ZrSi3CGe3 (Pmm2)

This crystal was built from SnSi3CGe3 (Pmm2; itself made from SiGe by substitution) by replacing Sn by Zr.

The geometry is from PBEsol (VASP, 520 eV cutoff) under symmetry constraints. Single-point runs followed with r2SCAN (VASP). Values from the machine-learned potential PET-OMAD-S follow a separate relaxation.

Computing times, on virtual CPUs of a shared server
Method | k-points | One run
PBEsol (VASP) | 9×5×7 | 4.6 min on 1 CPU
r2SCAN (VASP) | 9×5×7 | 3.5 min on 2 CPUs
PET-OMAD-S | n/a | under 1 s on 1 CPU
One run is the wall time to compute the 8-atom cell from scratch, at fixed geometry with those k-points, plus any analysis of its bands, orbitals and charges, which differs between methods.

A machine-learned potential finds that this structure, once disturbed, distorts and gains at least 20 meV per atom. The density of states is a broadened average over interpolated bands, and can be 20% or more from the value at the Fermi level itself. The formation energy's elemental references include diamond-cubic C.

{"space_group": "Pmm2 (No. 25)", "abc_angstrom": [3.864, 7.043, 5.69], "angles": [90, 90, 90], "sites": [["C", "1d", 0.5, 0.5, 0.2933], ["Si", "1a", 0, 0, 0.9776], ["Si", "2h", 0.5, 0.2767, 0.4724], ["Ge", "1c", 0.5, 0, 0.2254], ["Ge", "2g", 0, 0.2785, 0.7245], ["Zr", "1b", 0, 0.5, 0.1099]]}

Formation energy (eV/atom): PBEsol gives 0.083, PET-OMAD-S gives 0.071
Volume per atom (Å³): PBEsol gives 19.35, PET-OMAD-S gives 19.44
Density of states at E_F (states/eV per atom): PBEsol gives 0.17, r2SCAN gives 0.11

It has no band gap in PBEsol, and the states at the Fermi level are mainly Zr d and Ge p. The tight-binding model GFN1-xTB has no result, as it failed a test of convergence.

At 0 K, PET-OMAD-S finds almost no stiffness against one strain. In PBEsol it is unstable against its elements.